YCo4Ga (F-43m)

YCo4Ga was built from ScCo4Ga (F-43m) by replacing Sc by Lu, then replacing Lu by Y.

r2SCAN: meta-GGA DFT (our DFT code), gave the structure
HSE06: hybrid DFT (our DFT code), relaxed for itself
PBEsol: plane-wave DFT (our DFT code), relaxed for itself
SevenNet-0: machine-learned potential, relaxed for itself

Computing times, on virtual CPUs of a shared AMD EPYC server
Method | k-points | One run
r2SCAN (our DFT code) | 10×10×10 | 74 s on 1 CPU
PBEsol (our DFT code) | 10×10×10 | 56 s on 1 CPU
r2SCAN (our DFT code, second run) | 10×10×10 | 62 s on 1 CPU
mBEEF (VASP) | 10×10×10 | not given
HSE06 (our DFT code) | 8×8×8 | 44 s on 12 CPUs
SevenNet-0 | n/a | under 1 s on 1 CPU
PBEsol+DMFT (w2dynamics) | 16×16×16 | not given
One run is the wall time to compute the 6-atom cell from scratch, at fixed geometry with those k-points, plus any analysis of its bands, orbitals and charges, which differs between methods. DMFT's k-points and times are for primitive cells, which can have fewer atoms, and one run covers its bands and all the iterations of its loop.

r2SCAN tends to overstate a metal's moments. HSE06 tends to make a metal's bands too wide and its moments too large, so a GGA is often nearer to measurement. The density of states is a broadened average over interpolated bands, and can be 20% or more from the value at the Fermi level itself. Bulk YCo4Ga was computed with parallel spins. At its relaxed geometry under PBEsol, one antiparallel start ends about 25 meV per magnetic atom higher, and no other order was tried. That test may not hold for r2SCAN, which finds much larger moments.

Cubic, F-43m (No. 216), with a = 6.951 Å
Y 4a (0, 0, 0)
Co 16e (0.125, 0.125, 0.625)
Ga 4c (1/4, 1/4, 1/4)

Formation energy (eV/atom): r2SCAN gives −0.130, HSE06 gives −0.278, PBEsol gives −0.179, SevenNet-0 gives −0.197
Spin moment per atom (μB): r2SCAN gives 1.09, HSE06 gives 1.20, PBEsol gives 0.66
Volume per atom (Å³): r2SCAN gives 13.99, HSE06 gives 15.09, PBEsol gives 13.19, SevenNet-0 gives 13.81
Bulk modulus (GPa): HSE06 gives 90, PBEsol gives 149, SevenNet-0 gives 140
Density of states at E_F (states/eV per atom): r2SCAN gives 1.10, HSE06 gives 0.34, PBEsol gives 1.36
Shear modulus (GPa): HSE06 gives 21, PBEsol gives 31, SevenNet-0 gives 24
Debye temperature from elasticity (K): HSE06 gives 232, PBEsol gives 274, SevenNet-0 gives 243

It has no band gap in r2SCAN, and the states at the Fermi level are mainly Co d. It has none in HSE06 either. Dynamical mean-field theory (PBEsol+DMFT in w2dynamics; U = 7.3 eV and J = 0.88 eV on Co d) describes the paramagnet at 600 K. Such results depend on U and J. The paramagnet is a Fermi liquid. It has a mass enhancement of 2.1 and no large unscreened d moment.

A sample of this composition has been made, with a cell that fits P6/mmm (Moze et al., 1996).

At 0 K, r2SCAN finds no imaginary vibration at the zone centre.